Crystal record: Nb2Ni3Ge (P63/mmc)

The starting structure is Materials Project mp-1220746.

VASP relaxed the atoms and the lattice in PBE, with PBE PAW potentials (Ni_pv, Ge_d, Nb_pv), a 520 eV cutoff, Gaussian smearing of 0.1 eV and 6×6×4 k-points along the computed cell's own vectors. The spins are collinear and spin–orbit coupling is left out, so no moment has an orbital part. An atom's moment is the part within a sphere round it, so the atoms' moments needn't add up to the cell's. In a test, a search of spin orders like the one below ended with antiparallel spins for three in four known antiferromagnets, and with parallel ones for seven in eight ferromagnets.

Computing times, on virtual CPUs of a shared server
Method | k-points | Work | Runs | Total CPU time
PBE (VASP) | 6×6×4 | 1 cell of 12 atoms, relaxed | 6 | 5.5 h
A total includes any relaxation, mostly from another method's geometry, and further runs for band edges, spin states, other properties or references, whose cells and meshes can differ.

The PBE formation energy is against the pure elements, each relaxed by the same method, and has no fitted corrections. In a test on known compounds, such values lay typically 0.05 eV per atom from measured enthalpies, and over 0.18 in one case of ten. It doesn't show whether the crystal is stable against other compounds.

The crystal is hexagonal, P63/mmc (No. 194), with a = 4.905 Å, c = 7.815 Å. These and the sites are of the conventional cell, and the computed one has 12 atoms.

Element | Site | Position | Spin moment in PBE (μB)
Ni | 6h | 0.3418, 0.1709, 1/4 | 0.32
Ge | 2a | 0, 0, 0 | −0.01
Nb | 4f | 1/3, 2/3, 0.0611 | 0.47

Property | Method and value
Net spin moment of the 12-atom cell | PBE gives 4.03 μB
Formation energy | PBE gives −0.336 eV/atom
Volume | PBE gives 13.57 Å³ per atom

In PBE the state given has parallel spins, and no gap or one of under 0.1 eV. Its spins started with sizes of 1.5 μB on Ni. The crystal was first relaxed from a start with parallel spins, and two other patterns of signs were then tried at that geometry. The first state is the one given. The nearest other had no atom with a moment of 0.1 μB or more, with a net moment of 0.00 μB for this cell, and lay 3 meV per atom of Ni above it. So small a difference leaves the true order open. The relaxation kept the symmetry of the atoms and their starting spins. Any distortions of under 0.02 Å were then averaged out.